Relaxed structures: CsBiO2

One point defect at a time was put into CsBiO2: O vacancy; Bi vacancy; Cu interstitial. The perfect cell has 32 atoms. Its lattice was held, and the atoms relaxed.

CsBiO2 (C2/c), relaxed in HSE06:
{"group": "C2/c", "cell": {"a": 8.368, "b": 9.725, "c": 5.964, "beta": 123.4}, "sites": [["Bi", "4e", 0, 0.4175, 0.75], ["Cs", "4e", 0, 0.1423, 0.25], ["O", "8f", 0.1744, 0.449, 0.2107]]}

CsBiO2 (C2/c), relaxed in PBEsol:
{"group": "C2/c", "cell": {"a": 8.261, "b": 9.241, "c": 5.978, "beta": 123.12}, "sites": [["Bi", "4e", 0, 0.4121, 0.75], ["Cs", "4e", 0, 0.1416, 0.25], ["O", "8f", 0.1789, 0.4458, 0.2097]]}

A neutral O vacancy in CsBiO2 (C2/c), 32-atom cell, relaxed in HSE06:
31
Lattice="0 9.7245 0 -7.4475 -4.8623 5.0088 1.8403 0 9.951" pbc="T T T"
Cs -0.646 1.336 1.224
Bi -0.86 5.7 1.222
O -0.945 5.391 3.538
O -5.076 0.545 3.565
Bi -2.51 4.059 3.642
Cs -2.504 -1.381 3.789
O -4.112 5.314 3.842
O 0.161 0.475 3.937
O -6.679 -0.386 6.063
Bi 0.105 0.815 6.213
Bi -3.953 5.534 6.222
Cs 0.176 6.313 6.188
Cs -4.128 1.363 6.253
O -1.489 -0.472 6.441
O -5.614 4.255 6.486
O 0.036 0.567 8.532
O -4.108 5.342 8.607
Cs -5.656 -1.455 8.659
Bi -1.518 -0.767 8.727
Bi -5.683 4.042 8.746
Cs -1.527 3.454 8.771
O -3.123 0.512 8.932
O 1.016 5.356 8.907
O -1.578 -0.47 11.034
O -5.779 4.356 11.086
Bi -3.166 0.824 11.218
Cs -3.222 6.316 11.212
O -4.759 -0.479 11.431
O -0.534 4.283 11.393
Bi -4.801 -0.775 13.721
Cs -4.788 3.492 13.725

A neutral O vacancy in CsBiO2 (C2/c), 32-atom cell, relaxed in PBEsol:
31
Lattice="0 9.2407 0 -7.3643 -4.6203 5.0538 1.7923 0 10.0013" pbc="T T T"
Cs -0.662 1.276 1.241
Bi -0.862 5.453 1.246
O -4.971 0.538 3.592
O -0.897 5.122 3.562
Bi -2.508 3.802 3.709
Cs -2.469 -1.295 3.801
O -4.114 5.106 3.898
O 0.112 0.479 3.956
O -6.582 -0.413 6.105
Bi 0.093 0.817 6.246
Cs 0.141 5.977 6.226
Cs -4.087 1.263 6.294
Bi -3.907 5.31 6.257
O -1.517 -0.487 6.481
O -5.577 4.02 6.521
O 0.066 0.56 8.565
O -4.033 5.111 8.642
Cs -5.623 -1.361 8.736
Bi -1.519 -0.777 8.783
Cs -1.521 3.304 8.812
Bi -5.625 3.794 8.802
O -3.134 0.529 8.992
O 0.95 5.129 8.953
O -1.531 -0.461 11.089
O -5.683 4.105 11.139
Bi -3.149 0.839 11.293
Cs -3.19 5.98 11.278
O -4.758 -0.483 11.504
O -0.609 4.035 11.462
Bi -4.774 -0.787 13.809
Cs -4.78 3.32 13.817

A neutral O vacancy in CsBiO2 (C2/c), 32-atom cell, relaxed in r2SCAN:
31
Lattice="0 9.4018 0 -7.3808 -4.7009 5.0337 1.861 0 10.0557" pbc="T T T"
Cs -0.663 1.297 1.246
Bi -0.852 5.547 1.239
O -5.01 0.538 3.57
O -0.899 5.209 3.555
Bi -2.489 3.881 3.688
Cs -2.464 -1.322 3.807
O -4.082 5.178 3.891
O 0.154 0.476 3.988
O -6.612 -0.409 6.082
Bi 0.13 0.821 6.276
Cs -4.074 1.283 6.297
Bi -3.894 5.391 6.266
Cs 0.182 6.085 6.255
O -1.468 -0.482 6.513
O -5.561 4.103 6.532
O 0.09 0.556 8.6
Cs -5.609 -1.384 8.741
O -4.041 5.186 8.659
Bi -1.479 -0.783 8.812
Cs -1.481 3.358 8.846
Bi -5.616 3.867 8.806
O -3.08 0.523 9.023
O 1.03 5.207 9.008
O -1.507 -0.461 11.122
O -5.683 4.185 11.152
Bi -3.106 0.843 11.323
Cs -3.147 6.084 11.308
O -4.701 -0.478 11.537
O -0.521 4.13 11.515
Bi -4.726 -0.791 13.838
Cs -4.724 3.384 13.849

A neutral Bi vacancy in CsBiO2 (C2/c), 32-atom cell, spin-polarized, relaxed in HSE06:
31
Lattice="0 9.7245 0 -7.4475 -4.8623 5.0088 1.8403 0 9.951" pbc="T T T"
Cs -0.787 1.189 1.34
Bi -0.575 6.074 1.356
Bi -2.526 4.241 3.334
O -4.051 5.51 3.469
O -0.912 5.549 3.518
O -4.925 0.691 3.556
Cs -2.698 -1.479 3.833
O 0.003 0.443 4.089
O -6.443 -0.065 6.136
O -0.403 2.726 6.119
Bi -0.091 0.782 6.21
Cs -4.023 1.718 6.249
Cs -0.017 5.953 6.346
O -1.706 -0.415 6.46
O -6.962 3.048 6.812
O -4.398 4.754 8.288
O -0.097 0.671 8.406
Cs -5.849 -1.353 8.77
Bi -1.65 -0.672 8.771
Cs -1.622 3.482 8.753
Bi -5.987 3.763 8.92
O -3.222 0.62 8.967
O 1.308 5.9 9.023
O -1.569 -0.277 10.995
Cs -3.352 6.35 10.964
O -0.329 4.449 11.241
O -5.81 4.599 11.164
Bi -3.176 1.005 11.26
O -4.744 -0.288 11.512
Bi -4.746 -0.484 13.832
Cs -4.679 3.771 13.767

A neutral Bi vacancy in CsBiO2 (C2/c), 32-atom cell, spin-polarized, relaxed in PBEsol:
31
Lattice="0 9.2407 0 -7.3643 -4.6203 5.0538 1.7923 0 10.0013" pbc="T T T"
Cs -0.725 1.196 1.308
Bi -0.594 5.724 1.365
Bi -2.477 3.904 3.446
O -0.844 5.25 3.534
O -4.891 0.736 3.585
O -4.009 5.191 3.608
Cs -2.646 -1.367 3.851
O -0.082 0.463 4.11
O -0.54 2.74 6.126
O -6.36 -0.182 6.153
Bi -0.124 0.79 6.242
Cs -3.999 1.644 6.302
Cs -0.015 5.66 6.316
O -1.73 -0.46 6.527
O -6.859 2.944 6.87
O -4.367 4.716 8.335
O -0.075 0.71 8.453
Cs -5.707 -1.394 8.79
Bi -1.623 -0.677 8.832
Cs -1.626 3.418 8.802
Bi -5.905 3.585 8.933
O -3.23 0.614 9.017
O 1.151 5.538 9.05
O -1.526 -0.259 11.073
Cs -3.271 6.025 11.116
O -5.733 4.364 11.229
Bi -3.172 1.015 11.308
O -0.409 4.08 11.362
O -4.717 -0.345 11.558
Bi -4.721 -0.541 13.88
Cs -4.685 3.578 13.864

A neutral Bi vacancy in CsBiO2 (C2/c), 32-atom cell, spin-polarized, relaxed in r2SCAN:
31
Lattice="0 9.4018 0 -7.3808 -4.7009 5.0337 1.861 0 10.0557" pbc="T T T"
Cs -0.713 1.223 1.32
Bi -0.603 5.841 1.365
Bi -2.471 4.001 3.438
O -0.848 5.341 3.527
O -4.926 0.733 3.562
O -3.99 5.29 3.602
Cs -2.649 -1.383 3.867
O -0.038 0.442 4.141
O -6.397 -0.142 6.13
O -0.447 2.732 6.158
Bi -0.072 0.781 6.272
Cs -3.976 1.672 6.304
Cs 0 5.775 6.35
O -1.676 -0.456 6.561
O -6.882 2.973 6.861
O -4.386 4.765 8.301
O -0.035 0.697 8.483
Cs -5.693 -1.402 8.791
Cs -1.572 3.464 8.839
Bi -1.576 -0.679 8.872
Bi -5.903 3.642 8.933
O -3.167 0.617 9.049
O 1.225 5.628 9.101
O -1.496 -0.251 11.107
O -5.713 4.425 11.228
Cs -3.238 6.145 11.158
Bi -3.13 1.025 11.346
O -0.335 4.188 11.417
O -4.667 -0.328 11.593
Bi -4.682 -0.534 13.918
Cs -4.633 3.634 13.892

A neutral Cu interstitial in CsBiO2 (C2/c), 32-atom cell, spin-polarized, relaxed in HSE06:
33
Lattice="0 9.7245 0 -7.4475 -4.8623 5.0088 1.8403 0 9.951" pbc="T T T"
Cs -0.937 1.486 1.17
Bi -0.871 5.665 1.235
O -5.092 0.619 3.507
O -0.853 5.342 3.52
Bi -2.468 4.058 3.743
Cs -2.711 -1.374 3.832
O -0.163 0.24 3.838
O -3.976 5.413 3.943
O -6.638 -0.384 6.043
O -2.491 4.274 6.045
Bi 0.048 0.651 6.136
Cs -3.995 1.364 6.234
Cs 0.109 6.225 6.223
O -1.54 -0.62 6.435
O -5.708 4.527 6.382
Bi -3.938 5.677 6.419
Bi -6.55 3.539 8.026
O -0.018 0.555 8.426
O -3.683 5.434 8.535
Cs -5.744 -1.399 8.728
Bi -1.52 -0.832 8.729
Cs -1.451 3.436 8.684
O -3.182 0.377 8.884
O 1.044 5.352 8.876
Cu -4.782 4.589 9.696
O -1.576 -0.403 11.008
Bi -3.221 0.841 11.141
O -5.837 4.158 11.139
Cs -2.883 6.482 11.311
O -4.751 -0.518 11.404
O -0.551 4.276 11.388
Bi -4.778 -0.745 13.709
Cs -4.72 3.498 13.705

A neutral Cu interstitial in CsBiO2 (C2/c), 32-atom cell, spin-polarized, relaxed in PBEsol:
33
Lattice="0 9.2407 0 -7.3643 -4.6203 5.0538 1.7923 0 10.0013" pbc="T T T"
Cs -0.902 1.385 1.165
Bi -0.899 5.465 1.227
O -5.003 0.639 3.525
O -0.833 5.174 3.528
Cs -2.681 -1.285 3.837
Bi -2.414 3.809 3.776
O -0.18 0.249 3.874
O -3.983 5.13 4.013
O -6.549 -0.34 6.092
O -2.403 4.048 6.094
Bi 0.044 0.66 6.179
Cs 0.102 5.895 6.246
Cs -3.954 1.291 6.279
O -5.663 4.243 6.425
Bi -3.903 5.444 6.425
O -1.56 -0.639 6.474
Bi -6.469 3.272 8.124
O 0.022 0.52 8.469
O -3.651 5.253 8.587
Cs -5.698 -1.353 8.782
Bi -1.521 -0.87 8.779
Cs -1.472 3.263 8.755
O -3.199 0.364 8.935
O 0.956 5.131 8.917
Cu -4.734 4.374 9.719
O -1.543 -0.406 11.062
Bi -3.216 0.849 11.193
O -5.706 3.937 11.204
Cs -2.928 6.13 11.429
O -4.76 -0.53 11.483
O -0.633 4.034 11.479
Bi -4.757 -0.734 13.799
Cs -4.716 3.327 13.807

A neutral Cu interstitial in CsBiO2 (C2/c), 32-atom cell, spin-polarized, relaxed in r2SCAN:
33
Lattice="0 9.4018 0 -7.3808 -4.7009 5.0337 1.861 0 10.0557" pbc="T T T"
Cs -0.902 1.413 1.172
Bi -0.9 5.532 1.231
O -5.038 0.62 3.509
O -0.848 5.217 3.527
Cs -2.67 -1.313 3.839
Bi -2.428 3.873 3.773
O -0.118 0.274 3.911
O -3.968 5.211 3.998
O -6.585 -0.359 6.067
O -2.414 4.128 6.084
Bi 0.077 0.678 6.221
Cs -3.946 1.308 6.284
Cs 0.141 6.004 6.269
O -5.634 4.343 6.436
Bi -3.883 5.537 6.432
O -1.499 -0.637 6.506
Bi -6.456 3.374 8.12
O 0.047 0.517 8.511
O -3.631 5.326 8.577
Cs -5.691 -1.372 8.787
Bi -1.479 -0.871 8.815
Cs -1.426 3.317 8.771
O -3.136 0.371 8.97
O 1.036 5.203 8.97
Cu -4.71 4.459 9.728
O -1.515 -0.412 11.099
Bi -3.167 0.849 11.233
O -5.691 4.055 11.225
O -4.701 -0.526 11.512
O -0.552 4.111 11.52
Cs -2.892 6.225 11.457
Bi -4.713 -0.749 13.83
Cs -4.671 3.384 13.847
